Relaxed structures: Ti2WMoC3

In Ti2WMoC3, one Ti atom in 8 (site 2 of 2) was replaced by Sc, Cr or Hf. All runs used one cell of 28 atoms, in which the atoms and the lattice relaxed.

Ti2WMoC3 (P1), relaxed in r2SCAN:
28
Lattice="4.0074 -1.5208 5.1511 5.0317 4.5609 -0.0078 -1.0267 6.0834 5.1604" pbc="T T T"
C 3.646 3.041 0.649
Ti 2.251 1.52 1.278
C 0.863 3.041 1.909
C 5.895 4.561 1.901
W 4.591 3.04 2.517
W 4.591 6.081 2.517
Mo 1.678 3.042 3.924
Mo 6.71 4.562 3.916
Mo 1.677 6.083 3.924
C 5.394 3.041 4.518
C 0.361 4.563 4.527
C 5.394 6.082 4.519
Ti 4.009 1.52 5.149
Ti 4.008 4.562 5.15
Ti -1.025 6.083 5.158
Ti 4.008 7.603 5.15
C 2.62 3.041 5.809
C 7.652 4.561 5.8
C 2.619 6.083 5.809
Ti 6.258 3.041 6.429
Ti 1.225 4.563 6.438
Ti 6.257 6.082 6.429
C 4.87 4.562 7.061
C 4.869 7.603 7.061
W 3.566 3.041 7.677
W 3.565 6.082 7.677
Mo 5.684 7.604 9.076
C 4.368 6.083 9.678

Ti2WMoC3 (P1), relaxed in PBEsol:
28
Lattice="3.9847 -1.5118 5.1292 4.9939 4.5313 -0.0013 -1.0123 6.0436 5.1306" pbc="T T T"
Ti 0.001 0 0.001
C 3.618 3.021 0.646
Ti 2.238 1.51 1.272
C 0.864 3.022 1.9
C 5.859 4.531 1.899
W 4.557 3.02 2.514
W 4.556 6.042 2.514
Mo 1.67 3.022 3.901
Mo 6.665 4.531 3.9
Mo 1.669 6.044 3.901
C 5.359 3.02 4.503
C 0.364 4.532 4.504
C 5.358 6.042 4.503
Ti 3.985 1.51 5.13
Ti 3.984 4.532 5.13
Ti 3.984 7.553 5.13
C 2.607 3.021 5.777
C 7.602 4.531 5.776
C 2.607 6.043 5.777
Ti 6.222 3.02 6.401
Ti 1.226 4.532 6.402
Ti 6.221 6.042 6.401
C 4.848 4.531 7.03
C 4.847 7.553 7.03
W 3.546 3.02 7.644
W 3.546 6.042 7.644
Mo 5.653 7.553 9.03
C 4.348 6.042 9.633

Sc substituting for Ti (site 2 of 2) in Ti2WMoC3 (P1), 1 in 8, relaxed in r2SCAN:
28
Lattice="4.0136 -1.5286 5.1363 5.0715 4.5961 -0.0293 -1.0557 6.1292 5.1713" pbc="T T T"
C 3.665 3.063 0.631
Ti 2.272 1.532 1.264
C 0.871 3.061 1.903
C 5.947 4.586 1.867
W 4.613 3.078 2.497
W 4.668 6.106 2.462
Mo 1.661 3.07 3.934
Mo 6.735 4.593 3.898
Mo 1.635 6.116 3.942
C 5.408 3.076 4.503
C 0.336 4.585 4.536
C 5.402 6.136 4.461
Ti 4.017 1.537 5.129
Ti 4.026 4.617 5.133
Ti 4.012 7.658 5.132
Ti -1.053 6.114 5.159
C 7.716 4.561 5.744
C 2.644 3.104 5.782
C 2.611 6.134 5.802
Ti 6.284 3.057 6.408
Ti 1.208 4.604 6.448
Sc 6.317 6.132 6.483
C 4.85 4.577 7.062
C 4.835 7.697 7.064
W 3.583 3.073 7.656
W 3.555 6.134 7.668
Mo 5.653 7.681 9.079
C 4.354 6.133 9.671

Sc substituting for Ti (site 2 of 2) in Ti2WMoC3 (P1), 1 in 8, relaxed in PBEsol:
28
Lattice="3.9922 -1.5182 5.1179 5.0307 4.5622 -0.0192 -1.0371 6.0839 5.1416" pbc="T T T"
C 3.636 3.04 0.631
Ti 2.255 1.521 1.261
C 0.872 3.04 1.895
C 5.907 4.553 1.87
W 4.576 3.056 2.499
W 4.626 6.064 2.464
Mo 1.658 3.047 3.91
Mo 6.69 4.558 3.885
Mo 1.635 6.071 3.919
C 5.372 3.053 4.492
C 0.343 4.551 4.514
C 5.371 6.09 4.453
Ti 3.996 1.525 5.114
Ti 4.003 4.583 5.116
Ti 3.989 7.602 5.116
Ti 3.997 10.63 5.113
C 7.664 4.528 5.726
C 2.633 3.08 5.754
C 2.6 6.088 5.773
Ti 6.246 3.035 6.385
Ti 1.213 4.569 6.413
Sc 6.279 6.087 6.455
C 4.831 4.543 7.034
C 4.817 7.638 7.036
W 3.562 3.048 7.629
W 3.538 6.087 7.64
Mo 5.629 7.622 9.037
C 4.337 6.086 9.63

Cr substituting for Ti (site 2 of 2) in Ti2WMoC3 (P1), 1 in 8, relaxed in r2SCAN:
28
Lattice="3.9996 -1.5176 5.1556 4.998 4.5492 0.0104 -0.9982 6.0642 5.1421" pbc="T T T"
C 3.629 3.037 0.664
Ti 2.237 1.518 1.281
C 0.854 3.03 1.912
C 5.855 4.561 1.929
W 4.588 3.028 2.525
W 4.518 6.077 2.548
Mo 1.685 3.009 3.931
Mo 6.683 4.571 3.949
Mo 1.71 6.069 3.898
C 5.385 3.027 4.527
C 0.391 4.553 4.517
C 5.371 6.059 4.551
Ti 4.006 -1.507 5.155
Ti 3.999 1.513 5.156
Ti 3.998 4.533 5.157
Ti 4.003 7.585 5.152
C 2.597 2.995 5.827
C 7.595 4.583 5.844
C 2.633 6.061 5.805
Ti 6.244 3.041 6.433
Ti 1.255 4.539 6.415
Cr 6.174 6.069 6.374
C 4.873 4.558 7.054
C 4.891 7.561 7.052
W 3.559 3.02 7.676
W 3.612 6.062 7.659
Mo 5.711 7.573 9.053
C 4.389 6.066 9.666

Cr substituting for Ti (site 2 of 2) in Ti2WMoC3 (P1), 1 in 8, relaxed in PBEsol:
28
Lattice="3.9767 -1.5077 5.1349 4.9594 4.5201 0.0182 -0.9832 6.0264 5.1149" pbc="T T T"
C 3.601 3.017 0.662
Ti 2.225 1.509 1.275
C 0.856 3.011 1.905
C 5.817 4.531 1.929
W 4.55 3.005 2.525
W 4.49 6.037 2.549
Mo 1.676 2.993 3.908
Mo 6.637 4.539 3.931
Mo 1.699 6.03 3.879
C 5.351 3.007 4.513
C 0.391 4.526 4.496
C 5.335 6.021 4.536
Ti 3.979 -1.494 5.14
Ti 3.976 1.504 5.139
Ti 3.972 4.502 5.141
Ti 3.98 7.537 5.138
C 2.583 2.975 5.799
C 7.543 4.556 5.825
C 2.619 6.024 5.774
Cr 6.146 6.029 6.344
Ti 6.206 3.02 6.408
Ti 1.254 4.513 6.383
C 4.854 4.533 7.025
C 4.871 7.51 7.024
W 3.542 3.007 7.648
W 3.583 6.025 7.632
Mo 5.68 7.528 9.013
C 4.369 6.029 9.625

Hf substituting for Ti (site 2 of 2) in Ti2WMoC3 (P1), 1 in 8, relaxed in r2SCAN:
28
Lattice="4.02 -1.5293 5.1481 5.0741 4.5909 -0.0273 -1.0537 6.1218 5.1773" pbc="T T T"
C 3.669 3.059 0.634
Ti 2.268 1.53 1.27
C 0.876 3.058 1.906
C 5.95 4.583 1.874
W 4.619 3.07 2.502
W 4.667 6.107 2.486
Mo 1.668 3.071 3.928
Mo 6.746 4.579 3.897
Mo 1.649 6.115 3.95
C 5.413 3.068 4.511
C 0.337 4.583 4.539
C 5.411 6.126 4.482
Ti 4.035 1.531 5.138
Ti 4.023 4.598 5.142
Ti 4.01 7.656 5.141
Ti -1.05 6.112 5.169
C 2.653 3.099 5.788
C 7.729 4.553 5.758
C 2.615 6.126 5.813
Ti 6.289 3.045 6.422
Ti 1.208 4.607 6.454
Hf 6.32 6.124 6.49
C 4.856 4.565 7.069
C 4.843 7.688 7.07
W 3.59 3.065 7.678
W 3.548 6.123 7.685
Mo 5.67 7.663 9.095
C 4.362 6.122 9.69

Hf substituting for Ti (site 2 of 2) in Ti2WMoC3 (P1), 1 in 8, relaxed in PBEsol:
28
Lattice="3.9986 -1.5202 5.1284 5.0347 4.561 -0.0182 -1.0365 6.0819 5.1474" pbc="T T T"
C 3.641 3.039 0.634
Ti 2.254 1.52 1.266
C 0.876 3.039 1.898
C 5.911 4.553 1.875
W 4.582 3.053 2.503
W 4.628 6.067 2.485
Mo 1.664 3.051 3.904
Mo 6.702 4.549 3.883
Mo 1.645 6.074 3.926
C 5.379 3.048 4.499
C 0.344 4.552 4.518
C 5.379 6.086 4.468
Ti 4.013 1.521 5.122
Ti 4.002 4.571 5.124
Ti -1.031 6.07 5.142
Ti 3.987 7.605 5.124
C 7.68 4.521 5.737
C 2.643 3.08 5.759
C 2.604 6.085 5.784
Ti 6.253 3.026 6.397
Ti 1.213 4.574 6.42
Hf 6.283 6.084 6.462
C 4.834 4.534 7.043
C 4.82 7.639 7.043
W 3.569 3.042 7.65
W 3.532 6.082 7.657
Mo 5.643 7.613 9.052
C 4.345 6.08 9.647
